Relaxed structures: RuAgF6

A uniaxial stress strained RuAgF6 along [0001]. Positive strain is tensile. Indices refer to the conventional cell of the ordered crystal (R-3). The atoms and the rest of the lattice relaxed, so that the only stress is the imposed one.

RuAgF6 (R-3), spin-polarized, relaxed in PBEsol (VASP):
{"group": "R-3", "cell": {"a": 5.243, "c": 14.812}, "sites": [["Ag", "3a", 0, 0, 0], ["F", "18f", 0.0061, 0.7106, 0.426], ["Ru", "3b", 0, 0, 0.5]]}

RuAgF6 (R-3), -2.4% uniaxial strain along [0001], spin-polarized, relaxed in PBEsol (VASP):
{"group": "R-3", "cell": {"a": 5.307, "c": 14.461}, "sites": [["Ag", "3a", 0, 0, 0], ["F", "18f", 0.0064, 0.2929, 0.4246], ["Ru", "3b", 0, 0, 0.5]]}

RuAgF6 (R-3), -2.4% uniaxial strain along [0001], spin-polarized, relaxed in r2SCAN (VASP):
{"group": "R-3", "cell": {"a": 5.203, "c": 14.674}, "sites": [["Ag", "3a", 0, 0, 0], ["F", "18f", 0.0235, 0.3061, 0.4255], ["Ru", "3b", 0, 0, 0.5]]}

RuAgF6 (R-3), -1.2% uniaxial strain along [0001], spin-polarized, relaxed in PBEsol (VASP):
{"group": "R-3", "cell": {"a": 5.273, "c": 14.639}, "sites": [["Ag", "3a", 0, 0, 0], ["F", "18f", 0.0065, 0.7121, 0.4253], ["Ru", "3b", 0, 0, 0.5]]}

RuAgF6 (R-3), -1.2% uniaxial strain along [0001], spin-polarized, relaxed in r2SCAN (VASP):
{"group": "R-3", "cell": {"a": 5.176, "c": 14.855}, "sites": [["Ag", "3a", 0, 0, 0], ["F", "18f", 0.0223, 0.3066, 0.4262], ["Ru", "3b", 0, 0, 0.5]]}

RuAgF6 (R-3), +1.2% uniaxial strain along [0001], spin-polarized, relaxed in PBEsol (VASP):
{"group": "R-3", "cell": {"a": 5.212, "c": 14.995}, "sites": [["Ag", "3a", 0, 0, 0], ["F", "18f", 0.0054, 0.2965, 0.4267], ["Ru", "3b", 0, 0, 0.5]]}

RuAgF6 (R-3), +1.2% uniaxial strain along [0001], spin-polarized, relaxed in r2SCAN (VASP):
{"group": "R-3", "cell": {"a": 5.127, "c": 15.216}, "sites": [["Ag", "3a", 0, 0, 0], ["F", "18f", 0.019, 0.7117, 0.4275], ["Ru", "3b", 0, 0, 0.5]]}

RuAgF6 (R-3), +2.4% uniaxial strain along [0001], spin-polarized, relaxed in PBEsol (VASP):
{"group": "R-3", "cell": {"a": 5.185, "c": 15.173}, "sites": [["Ag", "3a", 0, 0, 0], ["F", "18f", 0.0043, 0.7071, 0.4274], ["Ru", "3b", 0, 0, 0.5]]}

RuAgF6 (R-3), +2.4% uniaxial strain along [0001], spin-polarized, relaxed in r2SCAN (VASP):
{"group": "R-3", "cell": {"a": 5.103, "c": 15.396}, "sites": [["Ag", "3a", 0, 0, 0], ["F", "18f", 0.017, 0.3074, 0.4282], ["Ru", "3b", 0, 0, 0.5]]}

RuAgF6 (R-3), +2.4% uniaxial strain along [0001], other dimensions held, spin-polarized, relaxed in HSE06 (VASP):
{"group": "R-3", "cell": {"a": 5.576, "c": 15.575}, "sites": [["Ag", "3a", 0, 0, 0], ["F", "18f", 0.0279, 0.285, 0.5694], ["Ru", "3b", 0, 0, 0.5]]}

RuAgF6 (R-3), +2.4% uniaxial strain along [0001], other dimensions held, spin-polarized, relaxed in PBEsol (VASP):
{"group": "R-3", "cell": {"a": 5.242, "c": 15.173}, "sites": [["Ag", "3a", 0, 0, 0], ["F", "18f", 0.0022, 0.7091, 0.5725], ["Ru", "3b", 0, 0, 0.5]]}

RuAgF6 (R-3), +2.4% uniaxial strain along [0001], other dimensions held, spin-polarized, relaxed in r2SCAN (VASP):
{"group": "R-3", "cell": {"a": 5.151, "c": 15.396}, "sites": [["Ag", "3a", 0, 0, 0], ["F", "18f", 0.0122, 0.7095, 0.4283], ["Ru", "3b", 0, 0, 0.5]]}
